Relaxed structures: AgCuPtSn

In AgCuPtSn, every Ag atom was replaced by Pd, In or Au. Each began in the structure of AgCuPtSn, and the atoms and the lattice relaxed within its symmetry.

PdCuPtSn (F-43m), held on the lattice of AgCuPtSn, relaxed in PBE (VASP):
{"group": "F-43m", "cell": {"a": 6.458}, "sites": [["Cu", "4a", 0, 0, 0], ["Pd", "4c", 0.25, 0.25, 0.25], ["Pt", "4d", 0.25, 0.25, 0.75], ["Sn", "4b", 0, 0, 0.5]]}
